Computed properties of Ba3SnTi2O9 (P4/mmm)

Ba3SnTi2O9 was built from Pb3ZrTi2O9 (P4/mmm; itself made from PbTiO3 by substitution) by replacing Zr by Sn, then replacing Pb by Ba.

Our DFT code relaxed the cell in PBE, with our DFT code's soft PAW datasets, plane waves to 420 eV, Gaussian smearing of 0.02 eV. That geometry also served for the hybrid HSE06 (VASP). A copy was also relaxed with the machine-learned potential MACE-MPA-0.

Computing times, on virtual CPUs of a shared Intel Xeon (Granite Rapids) server
Method | k-points | One run
PBE (our DFT code) | 7×7×2 | 20 s on 1 CPU
LAK (VASP) | 7×7×2 | not given
HSE06 (VASP) | 4×4×1 | not given
MACE-MPA-0 | n/a | under 1 s on 1 CPU
One run is the wall time to compute the 15-atom cell from scratch, at fixed geometry with those k-points, plus any analysis of its bands, orbitals and charges, which differs between methods.

A machine-learned potential finds that this structure, once disturbed, distorts and gains at least 14 meV per atom.

data_Ba3SnTi2O9
_symmetry_space_group_name_H-M 'P4/mmm'
_symmetry_Int_Tables_number 123
_cell_length_a 4.078
_cell_length_b 4.078
_cell_length_c 12.187
_cell_angle_alpha 90
_cell_angle_beta 90
_cell_angle_gamma 90
loop_
_atom_site_label
_atom_site_fract_x
_atom_site_fract_y
_atom_site_fract_z
O1 0 0.5 0
O2 0.5 0.5 0.1751
O3 0 0.5 0.3368
O4 0.5 0.5 0.5
Ti1 0.5 0.5 0.3366
Sn1 0.5 0.5 0
Ba1 0 0 0.1741
Ba2 0 0 0.5

Ti has 6 O at 1.97 to 2.04 Å; Sn has 6 O at 2.04 to 2.13 Å.

Property | PBE | HSE06 | MACE-MPA-0
Band gap (eV) | 1.81 | 3.10 | n/a
Formation energy (eV/atom) | −2.778 | n/a | −2.913
Volume per atom (Å³) | 13.51 | n/a | 13.59
Harmonic-mean electron mass (m_e) | 0.672 | n/a | n/a
Highest TO phonon at Γ (cm⁻¹) | 665 | n/a | 653

In PBE the gap is indirect; the valence edge is mainly O p; the conduction edge is mainly Ti d.

At 0 K, PBE finds it unstable, with imaginary vibration at the zone centre (down to 274i cm⁻¹).